Relaxed structures: Li2MgMnPd4

Biaxial strain was applied to Li2MgMnPd4 in the (0001) plane. Positive strain is tensile. Indices refer to the conventional cell of the ordered crystal (R-3m). On the cubic axes of the simpler crystal in which Mg and Mn aren't told apart, (0001) is of the type {111}. The atoms and the rest of the lattice relaxed, so that the only stress is the imposed one.

Li2MgMnPd4 (R-3m), spin-polarized, relaxed in SCAN (VASP):
{"group": "R-3m", "cell": {"a": 4.292, "c": 21.051}, "sites": [["Li", "6c", 0, 0, 0.2489], ["Mg", "3a", 0, 0, 0], ["Mn", "3b", 0, 0, 0.5], ["Pd", "6c", 0, 0, 0.1255], ["Pd", "6c", 0, 0, 0.3758]]}

Li2MgMnPd4 (R-3m), -1.2% biaxial strain in the (0001) plane, spin-polarized, relaxed in PBEsol (VASP):
{"group": "R-3m", "cell": {"a": 4.228, "c": 21.177}, "sites": [["Li", "6c", 0, 0, 0.2489], ["Mg", "3a", 0, 0, 0], ["Mn", "3b", 0, 0, 0.5], ["Pd", "6c", 0, 0, 0.126], ["Pd", "6c", 0, 0, 0.3772]]}

Li2MgMnPd4 (R-3m), -2.4% biaxial strain in the (0001) plane, spin-polarized, relaxed in PBEsol (VASP):
{"group": "R-3m", "cell": {"a": 4.176, "c": 21.377}, "sites": [["Li", "6c", 0, 0, 0.2488], ["Mg", "3a", 0, 0, 0], ["Mn", "3b", 0, 0, 0.5], ["Pd", "6c", 0, 0, 0.1256], ["Pd", "6c", 0, 0, 0.3777]]}

Li2MgMnPd4 (R-3m), -3.6% biaxial strain in the (0001) plane, spin-polarized, relaxed in PBEsol (VASP):
{"group": "R-3m", "cell": {"a": 4.125, "c": 21.614}, "sites": [["Li", "6c", 0, 0, 0.2486], ["Mg", "3a", 0, 0, 0], ["Mn", "3b", 0, 0, 0.5], ["Pd", "6c", 0, 0, 0.1252], ["Pd", "6c", 0, 0, 0.3781]]}

Li2MgMnPd4 (R-3m), -3.6% biaxial strain in the (0001) plane, spin-polarized, relaxed in SCAN (VASP):
{"group": "R-3m", "cell": {"a": 4.138, "c": 21.659}, "sites": [["Li", "6c", 0, 0, 0.2489], ["Mg", "3a", 0, 0, 0], ["Mn", "3b", 0, 0, 0.5], ["Pd", "6c", 0, 0, 0.1242], ["Pd", "6c", 0, 0, 0.377]]}

Li2MgMnPd4 (R-3m), -3.6% biaxial strain in the (0001) plane, other dimensions held, spin-polarized, relaxed in PBEsol (VASP):
{"group": "R-3m", "cell": {"a": 4.125, "c": 21.004}, "sites": [["Li", "6c", 0, 0, 0.2488], ["Mg", "3a", 0, 0, 0], ["Mn", "3b", 0, 0, 0.5], ["Pd", "6c", 0, 0, 0.1254], ["Pd", "6c", 0, 0, 0.3772]]}
